Relaxed structures: CuBiAsCl

Hydrostatic pressure was applied to CuBiAsCl. The atoms and the lattice relaxed at each pressure.

CuBiAsCl (R3m), at 1 GPa, relaxed in PBE+D3(BJ) (Quantum ESPRESSO):
{"group": "R3m", "cell": {"a": 3.862, "c": 24.086}, "sites": [["As", "3a", 0, 0, 0.898], ["Bi", "3a", 0, 0, 0.4989], ["Cl", "3a", 0, 0, 0.3582], ["Cu", "3a", 0, 0, 0.9949]]}

CuBiAsCl (R3m), at 2 GPa, relaxed in PBE+D3(BJ) (Quantum ESPRESSO):
{"group": "R3m", "cell": {"a": 3.832, "c": 23.85}, "sites": [["As", "3a", 0, 0, 0.1021], ["Bi", "3a", 0, 0, 0.5022], ["Cl", "3a", 0, 0, 0.6411], ["Cu", "3a", 0, 0, 0.0046]]}

CuBiAsCl (R3m), at 3 GPa, relaxed in PBE+D3(BJ) (Quantum ESPRESSO):
{"group": "R3m", "cell": {"a": 3.808, "c": 23.696}, "sites": [["As", "3a", 0, 0, 0.8978], ["Bi", "3a", 0, 0, 0.4971], ["Cl", "3a", 0, 0, 0.3595], ["Cu", "3a", 0, 0, 0.9956]]}

CuBiAsCl (R3m), at 4 GPa, relaxed in PBE+D3(BJ) (Quantum ESPRESSO):
{"group": "R3m", "cell": {"a": 3.782, "c": 23.561}, "sites": [["As", "3a", 0, 0, 0.8978], ["Bi", "3a", 0, 0, 0.4965], ["Cl", "3a", 0, 0, 0.36], ["Cu", "3a", 0, 0, 0.9957]]}
